Relaxed structures: Ni2AgSn

In Ni2AgSn, every Ag atom was replaced by Cu or Au. Each began in the structure of Ni2AgSn, and the atoms and the lattice relaxed within its symmetry.

Ni2AgSn (Amm2), relaxed in PBEsol (VASP):
{"group": "Amm2", "cell": {"a": 4.348, "b": 5.404, "c": 9.728}, "sites": [["Ag", "4e", 0.5, 0.2431, 0.9265], ["Ni", "2a", 0, 0, 0.8272], ["Ni", "2b", 0.5, 0, 0.1655], ["Ni", "4d", 0, 0.2475, 0.0841], ["Sn", "2a", 0, 0, 0.3151], ["Sn", "2b", 0.5, 0, 0.671]]}

Ni2CuSn (Amm2), relaxed in r2SCAN (VASP):
{"group": "Amm2", "cell": {"a": 4.254, "b": 5.284, "c": 9.243}, "sites": [["Cu", "4e", 0.5, 0.2317, 0.9246], ["Ni", "2a", 0, 0, 0.8353], ["Ni", "2b", 0.5, 0, 0.1653], ["Ni", "4d", 0, 0.2429, 0.0774], ["Sn", "2a", 0, 0, 0.3284], ["Sn", "2b", 0.5, 0, 0.6668]]}

Ni2AuSn (Amm2), relaxed in r2SCAN (VASP):
{"group": "Amm2", "cell": {"a": 4.277, "b": 5.511, "c": 10.055}, "sites": [["Au", "4e", 0.5, 0.2439, 0.9285], ["Ni", "2a", 0, 0, 0.8229], ["Ni", "2b", 0.5, 0, 0.1598], ["Ni", "4d", 0, 0.2475, 0.0895], ["Sn", "2a", 0, 0, 0.3104], ["Sn", "2b", 0.5, 0, 0.671]]}

Ni2AuSn (Amm2), relaxed in PBEsol (VASP):
{"group": "Amm2", "cell": {"a": 4.293, "b": 5.483, "c": 9.86}, "sites": [["Au", "4e", 0.5, 0.2439, 0.9272], ["Ni", "2a", 0, 0, 0.8265], ["Ni", "2b", 0.5, 0, 0.1618], ["Ni", "4d", 0, 0.2477, 0.0871], ["Sn", "2a", 0, 0, 0.3123], ["Sn", "2b", 0.5, 0, 0.671]]}

Ni2CuSn (Amm2), held on the lattice of Ni2AgSn, relaxed in r2SCAN (VASP):
{"group": "Amm2", "cell": {"a": 4.369, "b": 5.433, "c": 9.831}, "sites": [["Cu", "4e", 0.5, 0.2285, 0.9281], ["Ni", "2a", 0, 0, 0.8372], ["Ni", "2b", 0.5, 0, 0.1618], ["Ni", "4d", 0, 0.2424, 0.0759], ["Sn", "2a", 0, 0, 0.3249], ["Sn", "2b", 0.5, 0, 0.6681]]}

Ni2CuSn (Amm2), held on the lattice of Ni2AgSn, relaxed in PBEsol (VASP):
{"group": "Amm2", "cell": {"a": 4.348, "b": 5.404, "c": 9.728}, "sites": [["Cu", "4e", 0.5, 0.2296, 0.9273], ["Ni", "2a", 0, 0, 0.8372], ["Ni", "2b", 0.5, 0, 0.1623], ["Ni", "4d", 0, 0.2424, 0.0762], ["Sn", "2a", 0, 0, 0.3255], ["Sn", "2b", 0.5, 0, 0.6679]]}
